Relaxed structures: RuSi

In RuSi, one Si atom in 16 was replaced by Al or Ge. All runs used one cell of 32 atoms, in which the atoms and the lattice relaxed.

Al substituting for Si in RuSi (P213), 1 in 16, relaxed in PBEsol (Quantum ESPRESSO):
{"group": "R3", "cell": {"a": 13.25, "c": 8.156}, "sites": [["Al", "3a", 0, 0, 0.8428], ["Ru", "3a", 0, 0, 0.1415], ["Ru", "9b", 0.0002, 0.5002, 0.1295], ["Ru", "9b", 0.0424, 0.7059, 0.9566], ["Ru", "9b", 0.0439, 0.2067, 0.9574], ["Ru", "9b", 0.1296, 0.005, 0.6186], ["Ru", "9b", 0.1621, 0.4549, 0.9556], ["Si", "9b", 0.0241, 0.8874, 0.3869], ["Si", "9b", 0.0244, 0.3875, 0.3874], ["Si", "9b", 0.0296, 0.8114, 0.7215], ["Si", "9b", 0.166, 0.8326, 0.1719], ["Si", "9b", 0.1921, 0.7198, 0.7198]]}
